Relaxed structures: LaNi2Zn

In LaNi2Zn, every Ni atom was replaced by Ru or Pt. Each began in the structure of LaNi2Zn, and the atoms and the lattice relaxed within its symmetry.

LaPt2Zn (P63/mmc), held on the lattice of LaNi2Zn, relaxed in PBEsol (VASP):
{"group": "P6_3/mmc", "cell": {"a": 5.195, "c": 16.161}, "sites": [["La", "2d", "1/3", "2/3", 0.75], ["La", "4f", "1/3", "2/3", 0.5392], ["Pt", "12k", 0.1671, 0.3343, 0.1265], ["Zn", "2a", 0, 0, 0], ["Zn", "2b", 0, 0, 0.25], ["Zn", "2c", "1/3", "2/3", 0.25]]}
